Relaxed structures: Al2B6N5P3

The amount of S in Al2B6N5P3 was varied, by putting it in place of one P atom (site 1 of 3) in cells of 64 and 32 atoms. In each cell the atoms and the lattice relaxed.

Al2B6N5P3 (P3m1), relaxed in r2SCAN+rVV10 (our DFT code):
{"group": "P3m1", "cell": {"a": 2.95, "c": 19.707}, "sites": [["Al", "1a", 0, 0, 0.7653], ["Al", "1c", "2/3", "1/3", 0.6355], ["B", "1a", 0, 0, 0.018], ["B", "1a", 0, 0, 0.2297], ["B", "1a", 0, 0, 0.4752], ["B", "1c", "2/3", "1/3", 0.1223], ["B", "1c", "2/3", "1/3", 0.3686], ["B", "1c", "2/3", "1/3", 0.8786], ["N", "1a", 0, 0, 0.1487], ["N", "1a", 0, 0, 0.3941], ["N", "1a", 0, 0, 0.6701], ["N", "1c", "2/3", "1/3", 0.0435], ["N", "1c", "2/3", "1/3", 0.7985], ["P", "1a", 0, 0, 0.9183], ["P", "1c", "2/3", "1/3", 0.2688], ["P", "1c", "2/3", "1/3", 0.5148]]}

Al2B6N5P3 (P3m1), relaxed in r2SCAN0 (our DFT code):
{"group": "P3m1", "cell": {"a": 2.937, "c": 19.639}, "sites": [["Al", "1a", 0, 0, 0.7654], ["Al", "1c", "2/3", "1/3", 0.6357], ["B", "1a", 0, 0, 0.0184], ["B", "1a", 0, 0, 0.2294], ["B", "1a", 0, 0, 0.4749], ["B", "1c", "2/3", "1/3", 0.1223], ["B", "1c", "2/3", "1/3", 0.3688], ["B", "1c", "2/3", "1/3", 0.8785], ["N", "1a", 0, 0, 0.1486], ["N", "1a", 0, 0, 0.394], ["N", "1a", 0, 0, 0.6702], ["N", "1c", "2/3", "1/3", 0.0435], ["N", "1c", "2/3", "1/3", 0.7985], ["P", "1a", 0, 0, 0.9183], ["P", "1c", "2/3", "1/3", 0.2687], ["P", "1c", "2/3", "1/3", 0.5147]]}

S substituting for P (site 1 of 3) in Al2B6N5P3 (P3m1), 8.33% S, spin-polarized, relaxed in r2SCAN (our DFT code):
{"group": "P3m1", "cell": {"a": 5.899, "c": 19.733}, "sites": [["Al", "1a", 0, 0, 0.6357], ["Al", "1c", "2/3", "1/3", 0.765], ["Al", "3d", 0.0002, 0.5001, 0.635], ["Al", "3d", 0.1667, 0.3334, 0.7651], ["B", "1a", 0, 0, 0.1222], ["B", "1a", 0, 0, 0.3726], ["B", "1a", 0, 0, 0.8787], ["B", "1c", "2/3", "1/3", 0.0175], ["B", "1c", "2/3", "1/3", 0.2283], ["B", "1c", "2/3", "1/3", 0.4752], ["B", "3d", 0, 0.5, 0.8787], ["B", "3d", 0.166, 0.3321, 0.4752], ["B", "3d", 0.1668, 0.3336, 0.0177], ["B", "3d", 0.1686, 0.3372, 0.2288], ["B", "3d", 0.5012, 0.0024, 0.1217], ["B", "3d", 0.5033, 0.0066, 0.3686], ["N", "1a", 0, 0, 0.0442], ["N", "1a", 0, 0, 0.7992], ["N", "1c", "2/3", "1/3", 0.1482], ["N", "1c", "2/3", "1/3", 0.3934], ["N", "1c", "2/3", "1/3", 0.6704], ["N", "3d", 0.0002, 0.5001, 0.0439], ["N", "3d", 0.1636, 0.3271, 0.3931], ["N", "3d", 0.1661, 0.3323, 0.1494], ["N", "3d", 0.1668, 0.3336, 0.6705], ["N", "3d", 0.5, 0.0001, 0.7992], ["P", "1a", 0, 0, 0.5156], ["P", "1c", "2/3", "1/3", 0.9183], ["P", "3d", 0.0003, 0.5001, 0.5145], ["P", "3d", 0.1666, 0.3333, 0.9185], ["P", "3d", 0.5017, 0.0033, 0.2693], ["S", "1a", 0, 0, 0.2679]]}

S substituting for P (site 1 of 3) in Al2B6N5P3 (P3m1), 8.33% S, spin-polarized, relaxed in PBEsol (our DFT code):
{"group": "P3m1", "cell": {"a": 5.872, "c": 19.738}, "sites": [["Al", "1a", 0, 0, 0.6349], ["Al", "1c", "2/3", "1/3", 0.765], ["Al", "3d", 0.0001, 0.5, 0.6343], ["Al", "3d", 0.1667, 0.3334, 0.7651], ["B", "1a", 0, 0, 0.1224], ["B", "1a", 0, 0, 0.3724], ["B", "1a", 0, 0, 0.879], ["B", "1c", "2/3", "1/3", 0.018], ["B", "1c", "2/3", "1/3", 0.2279], ["B", "1c", "2/3", "1/3", 0.4742], ["B", "3d", 0, 0.5, 0.879], ["B", "3d", 0.1661, 0.3322, 0.474], ["B", "3d", 0.1668, 0.3337, 0.0182], ["B", "3d", 0.1683, 0.3366, 0.2284], ["B", "3d", 0.5011, 0.0022, 0.122], ["B", "3d", 0.5027, 0.0054, 0.3689], ["N", "1a", 0, 0, 0.0443], ["N", "1a", 0, 0, 0.8001], ["N", "1c", "2/3", "1/3", 0.1482], ["N", "1c", "2/3", "1/3", 0.393], ["N", "1c", "2/3", "1/3", 0.6704], ["N", "3d", 0.0003, 0.5001, 0.0441], ["N", "3d", 0.1641, 0.3283, 0.3926], ["N", "3d", 0.1662, 0.3323, 0.1493], ["N", "3d", 0.1668, 0.3336, 0.6705], ["N", "3d", 0.5, 0.0001, 0.8001], ["P", "1a", 0, 0, 0.5149], ["P", "1c", "2/3", "1/3", 0.9191], ["P", "3d", 0.0003, 0.5001, 0.514], ["P", "3d", 0.1667, 0.3333, 0.9192], ["P", "3d", 0.5017, 0.0034, 0.2696], ["S", "1a", 0, 0, 0.2681]]}

S substituting for P (site 1 of 3) in Al2B6N5P3 (P3m1), 8.33% S, spin-polarized, relaxed in r2SCAN+rVV10 (our DFT code):
{"group": "P3m1", "cell": {"a": 5.891, "c": 19.717}, "sites": [["Al", "1a", 0, 0, 0.6356], ["Al", "1c", "2/3", "1/3", 0.7649], ["Al", "3d", 0.0002, 0.5001, 0.635], ["Al", "3d", 0.1667, 0.3334, 0.765], ["B", "1a", 0, 0, 0.1222], ["B", "1a", 0, 0, 0.3725], ["B", "1a", 0, 0, 0.8787], ["B", "1c", "2/3", "1/3", 0.0175], ["B", "1c", "2/3", "1/3", 0.2283], ["B", "1c", "2/3", "1/3", 0.4752], ["B", "3d", 0, 0.5, 0.8787], ["B", "3d", 0.166, 0.3321, 0.4751], ["B", "3d", 0.1668, 0.3336, 0.0178], ["B", "3d", 0.1686, 0.3372, 0.2288], ["B", "3d", 0.5012, 0.0024, 0.1218], ["B", "3d", 0.5032, 0.0063, 0.3687], ["N", "1a", 0, 0, 0.0442], ["N", "1a", 0, 0, 0.7992], ["N", "1c", "2/3", "1/3", 0.1482], ["N", "1c", "2/3", "1/3", 0.3934], ["N", "1c", "2/3", "1/3", 0.6704], ["N", "3d", 0.0003, 0.5001, 0.0439], ["N", "3d", 0.1637, 0.3274, 0.3931], ["N", "3d", 0.1661, 0.3323, 0.1494], ["N", "3d", 0.1668, 0.3336, 0.6705], ["N", "3d", 0.5, 0.0001, 0.7992], ["P", "1a", 0, 0, 0.5156], ["P", "1c", "2/3", "1/3", 0.9184], ["P", "3d", 0.0003, 0.5001, 0.5145], ["P", "3d", 0.1666, 0.3333, 0.9185], ["P", "3d", 0.5017, 0.0034, 0.2694], ["S", "1a", 0, 0, 0.268]]}

S substituting for P (site 1 of 3) in Al2B6N5P3 (P3m1), 16.7% S, spin-polarized, relaxed in r2SCAN (VASP) (doubtful):
32
Lattice="2.9549 0 0 -1.4774 2.559 0 0 0 39.2696" pbc="T T T"
B 0 0 0.397
N 1.477 0.853 0.922
B 1.477 0.853 2.456
N 0 0 2.993
B 0 0 4.509
S 1.477 0.853 5.279
B 1.477 0.853 7.219
N 0 0 7.644
B 0 0 9.275
P 1.477 0.853 10.051
Al 1.477 0.853 12.431
N 0 0 13.109
Al 0 0 14.986
N 1.477 0.853 15.641
B 1.477 0.853 17.222
P 0 0 18
B 0 0 19.965
N 1.477 0.853 20.47
B 1.477 0.853 22.024
N 0 0 22.547
B 0 0 24.147
P 1.477 0.853 24.913
B 1.477 0.853 26.878
N 0 0 27.384
B 0 0 28.984
P 1.477 0.853 29.761
Al 1.477 0.853 32.132
N 0 0 32.825
Al 0 0 34.691
N 1.477 0.853 35.361
B 1.477 0.853 36.934
P 0 0 37.714

S substituting for P (site 1 of 3) in Al2B6N5P3 (P3m1), 16.7% S, spin-polarized, relaxed in PBEsol (our DFT code):
32
Lattice="2.9387 0 0 -1.4693 2.545 0 0 0 39.3719" pbc="T T T"
B 0 0 0.399
N 1.469 0.848 0.917
B 1.469 0.848 2.449
N 0 0 2.986
B 0 0 4.503
S 1.469 0.848 5.323
B 1.469 0.848 7.254
N 0 0 7.676
B 0 0 9.29
P 1.469 0.848 10.08
Al 1.469 0.848 12.464
N 0 0 13.16
Al 0 0 15.039
N 1.469 0.848 15.713
B 1.469 0.848 17.279
P 0 0 18.07
B 0 0 20.034
N 1.469 0.848 20.531
B 1.469 0.848 22.085
N 0 0 22.601
B 0 0 24.186
P 1.469 0.848 24.973
B 1.469 0.848 26.94
N 0 0 27.431
B 0 0 29.02
P 1.469 0.848 29.82
Al 1.469 0.848 32.195
N 0 0 32.911
Al 0 0 34.775
N 1.469 0.848 35.47
B 1.469 0.848 37.026
P 0 0 37.82

S substituting for P (site 1 of 3) in Al2B6N5P3 (P3m1), 16.7% S, spin-polarized, relaxed in r2SCAN+rVV10 (our DFT code):
32
Lattice="2.9478 0 0 -1.4739 2.5529 0 0 0 39.3183" pbc="T T T"
B 0 0 0.381
N 1.474 0.851 0.908
B 1.474 0.851 2.434
N 0 0 2.981
B 0 0 4.497
S 1.474 0.851 5.308
B 1.474 0.851 7.242
N 0 0 7.674
B 0 0 9.3
P 1.474 0.851 10.08
Al 1.474 0.851 12.461
N 0 0 13.142
Al 0 0 15.018
N 1.474 0.851 15.674
B 1.474 0.851 17.251
P 0 0 18.034
B 0 0 19.999
N 1.474 0.851 20.502
B 1.474 0.851 22.054
N 0 0 22.576
B 0 0 24.171
P 1.474 0.851 24.942
B 1.474 0.851 26.908
N 0 0 27.412
B 0 0 29.009
P 1.474 0.851 29.791
Al 1.474 0.851 32.162
N 0 0 32.859
Al 0 0 34.723
N 1.474 0.851 35.397
B 1.474 0.851 36.965
P 0 0 37.75

S substituting for P (site 1 of 3) in Al2B6N5P3 (P3m1), 16.7% S, spin-polarized, relaxed in HSE06 (our DFT code):
32
Lattice="2.9399 0 0 -1.4699 2.546 0 0 0 39.2327" pbc="T T T"
B 0 0 0.409
N 1.47 0.849 0.923
B 1.47 0.849 2.454
N 0 0 2.983
B 0 0 4.497
S 1.47 0.849 5.278
B 1.47 0.849 7.212
N 0 0 7.632
B 0 0 9.248
P 1.47 0.849 10.034
Al 1.47 0.849 12.42
N 0 0 13.104
Al 0 0 14.981
N 1.47 0.849 15.642
B 1.47 0.849 17.21
P 0 0 17.995
B 0 0 19.962
N 1.47 0.849 20.456
B 1.47 0.849 22.007
N 0 0 22.522
B 0 0 24.108
P 1.47 0.849 24.883
B 1.47 0.849 26.851
N 0 0 27.347
B 0 0 28.935
P 1.47 0.849 29.721
Al 1.47 0.849 32.096
N 0 0 32.798
Al 0 0 34.661
N 1.47 0.849 35.341
B 1.47 0.849 36.9
P 0 0 37.686
